Relaxed structures: HfTe

One point defect at a time was put into HfTe: Hf-on-Te antisite; Te interstitial; Hf interstitial. The perfect cell has 36 atoms. Its lattice was held, and the atoms relaxed.

A neutral Hf-on-Te antisite in HfTe (P-6m2), 36-atom cell, relaxed in r2SCAN:
36
Lattice="0 6.4971 7.6966 -5.6266 3.2485 -7.6966 -5.6266 -3.2485 7.6966" pbc="T T T"
Hf -5.657 3.242 -3.689
Te -7.554 2.15 -1.904
Te -3.699 2.191 -1.857
Te -5.661 5.433 -1.811
Hf -7.545 0.024 0.034
Hf -5.681 3.232 0.017
Hf -10.573 1.772 1.916
Te -7.6 2.227 1.907
Te -3.755 2.177 1.914
Te -5.645 5.424 1.922
Hf -1.638 3.111 3.666
Hf -7.566 0.036 3.787
Hf -3.764 0.02 3.829
Hf -5.717 3.252 3.833
Hf -7.544 6.52 3.801
Hf -3.8 6.573 3.833
Hf -9.387 3.277 4.008
Te -5.675 -1.056 5.657
Te -3.723 2.25 5.659
Te -1.935 5.347 5.659
Te -5.67 5.439 5.748
Te -7.498 2.107 5.84
Te -9.391 5.466 5.792
Hf -3.822 0.1 7.538
Hf -0.123 6.507 7.538
Hf -9.391 3.302 7.713
Hf -5.613 3.253 7.672
Hf -1.942 3.286 7.745
Hf -3.749 6.482 7.672
Hf -7.265 -0.137 7.864
Te -3.807 2.113 9.628
Te -7.515 2.162 9.61
Te -5.647 5.425 9.601
Te -9.48 5.467 9.604
Te -1.858 5.487 9.628
Hf -5.651 3.248 11.526

A neutral Hf-on-Te antisite in HfTe (P-6m2), 36-atom cell, relaxed in PBEsol:
36
Lattice="0 6.3911 7.6947 -5.5349 3.1956 -7.6947 -5.5349 -3.1956 7.6947" pbc="T T T"
Hf -5.551 3.188 -3.69
Te -7.425 2.111 -1.908
Te -3.628 2.155 -1.849
Te -5.577 5.35 -1.82
Hf -7.421 0.023 0.038
Hf -5.584 3.181 0.01
Hf -10.409 1.748 1.91
Te -3.704 2.14 1.915
Te -7.472 2.198 1.901
Te -5.553 5.335 1.915
Hf -1.622 3.066 3.665
Hf -7.45 0.04 3.783
Hf -3.702 0.017 3.835
Hf -5.626 3.201 3.834
Hf -7.419 6.413 3.796
Hf -3.741 6.466 3.834
Hf -9.227 3.212 4.005
Te -5.588 -1.035 5.666
Te -3.655 2.218 5.654
Te -1.904 5.251 5.654
Te -5.582 5.352 5.749
Te -7.371 2.063 5.846
Te -9.231 5.373 5.787
Hf -3.751 0.1 7.535
Hf -0.117 6.393 7.535
Hf -9.237 3.244 7.705
Hf -5.514 3.204 7.67
Hf -1.918 3.237 7.748
Hf -3.688 6.368 7.67
Hf -7.164 -0.126 7.859
Te -7.396 2.136 9.61
Te -3.753 2.065 9.632
Te -5.552 5.335 9.607
Te -9.33 5.37 9.595
Te -1.821 5.412 9.632
Hf -5.557 3.196 11.53

A neutral Te interstitial in HfTe (P-6m2), 36-atom cell, relaxed in r2SCAN:
{"group": "R3m", "cell": {"a": 11.253, "c": 23.09}, "sites": [["Hf", "9b", 0.1991, 0.3982, 0.78], ["Hf", "9b", 0.2142, 0.1071, 0.2766], ["Hf", "9b", 0.2174, 0.1087, 0.7801], ["Hf", "9b", 0.2188, 0.1094, 0.4452], ["Hf", "9b", 0.2189, 0.1094, 0.611], ["Hf", "9b", 0.2195, 0.439, 0.6157], ["Te", "3a", 0, 0, 0.1085], ["Te", "9b", 0.0928, 0.5464, 0.6912], ["Te", "9b", 0.0977, 0.5489, 0.8636], ["Te", "9b", 0.1056, 0.2113, 0.6923], ["Te", "9b", 0.1065, 0.2131, 0.8689], ["Te", "9b", 0.1093, 0.5546, 0.0284], ["Te", "9b", 0.1099, 0.5549, 0.1952]]}

A neutral Te interstitial in HfTe (P-6m2), 36-atom cell, relaxed in PBEsol:
{"group": "R3m", "cell": {"a": 11.07, "c": 23.084}, "sites": [["Hf", "9b", 0.1979, 0.3959, 0.4466], ["Hf", "9b", 0.2138, 0.1069, 0.9433], ["Hf", "9b", 0.2166, 0.1083, 0.4467], ["Hf", "9b", 0.2184, 0.1092, 0.112], ["Hf", "9b", 0.2196, 0.4391, 0.2827], ["Hf", "9b", 0.2201, 0.1101, 0.2773], ["Te", "3a", 0, 0, 0.7749], ["Te", "9b", 0.0932, 0.5466, 0.3586], ["Te", "9b", 0.0993, 0.5496, 0.5293], ["Te", "9b", 0.1051, 0.2103, 0.3585], ["Te", "9b", 0.1064, 0.2128, 0.5361], ["Te", "9b", 0.109, 0.5545, 0.6951], ["Te", "9b", 0.1092, 0.5546, 0.8619]]}

A neutral Hf interstitial in HfTe (P-6m2), 36-atom cell, relaxed in r2SCAN:
{"group": "R3m", "cell": {"a": 11.253, "c": 23.09}, "sites": [["Hf", "3a", 0, 0, 0.1955], ["Hf", "9b", 0.2069, 0.1034, 0.6135], ["Hf", "9b", 0.2099, 0.1049, 0.4382], ["Hf", "9b", 0.2197, 0.4395, 0.9425], ["Hf", "9b", 0.221, 0.442, 0.4433], ["Hf", "9b", 0.2213, 0.1107, 0.1118], ["Hf", "9b", 0.2217, 0.4434, 0.6106], ["Te", "9b", 0.0665, 0.5332, 0.8597], ["Te", "9b", 0.1058, 0.5529, 0.0232], ["Te", "9b", 0.1078, 0.5539, 0.363], ["Te", "9b", 0.1098, 0.2195, 0.8601], ["Te", "9b", 0.1101, 0.2203, 0.5261], ["Te", "9b", 0.111, 0.5555, 0.6938]]}

A neutral Hf interstitial in HfTe (P-6m2), 36-atom cell, relaxed in PBEsol:
{"group": "R3m", "cell": {"a": 11.07, "c": 23.084}, "sites": [["Hf", "3a", 0, 0, 0.8629], ["Hf", "9b", 0.2055, 0.1027, 0.2805], ["Hf", "9b", 0.2093, 0.1046, 0.1044], ["Hf", "9b", 0.2193, 0.4386, 0.609], ["Hf", "9b", 0.2202, 0.1101, 0.779], ["Hf", "9b", 0.2205, 0.441, 0.11], ["Hf", "9b", 0.2215, 0.443, 0.2771], ["Te", "9b", 0.0643, 0.5321, 0.5265], ["Te", "9b", 0.1058, 0.5529, 0.6893], ["Te", "9b", 0.107, 0.5535, 0.0301], ["Te", "9b", 0.1095, 0.219, 0.5265], ["Te", "9b", 0.1097, 0.2195, 0.1926], ["Te", "9b", 0.1109, 0.2218, 0.6938]]}
